Relaxed structures: Ga3AlO6

In Ga3AlO6 at 4 GPa, every Ga atom was replaced by Y or In. Each began in the structure of Ga3AlO6, and the atoms and the lattice relaxed at 4 GPa within its symmetry.

Y3AlO6 (Cm), at 4 GPa, relaxed in PBE (VASP):
{"group": "Cm", "cell": {"a": 13.22, "b": 3.435, "c": 6.091, "beta": 92.06}, "sites": [["Al", "2a", 0.0935, 0, 0.8185], ["O", "2a", 0.0301, 0.5, 0.8056], ["O", "2a", 0.1206, 0, 0.1067], ["O", "2a", 0.1725, 0, 0.5937], ["O", "2a", 0.3138, 0.5, 0.3767], ["O", "2a", 0.3492, 0.5, 0.8434], ["O", "2a", 0.4785, 0, 0.3432], ["Y", "2a", 0.1502, 0.5, 0.3463], ["Y", "2a", 0.3589, 0, 0.6192], ["Y", "2a", 0.4328, 0.5, 0.1466]]}

In3AlO6 (Cm), at 4 GPa, relaxed in PBE (VASP):
{"group": "Cm", "cell": {"a": 12.964, "b": 3.289, "c": 6.057, "beta": 96.78}, "sites": [["Al", "2a", 0.0895, 0, 0.8037], ["In", "2a", 0.1561, 0.5, 0.3255], ["In", "2a", 0.3499, 0, 0.6491], ["In", "2a", 0.426, 0.5, 0.1632], ["O", "2a", 0.0214, 0.5, 0.7841], ["O", "2a", 0.1391, 0, 0.0907], ["O", "2a", 0.1692, 0, 0.5827], ["O", "2a", 0.3215, 0.5, 0.4091], ["O", "2a", 0.3355, 0.5, 0.8694], ["O", "2a", 0.4917, 0, 0.3223]]}
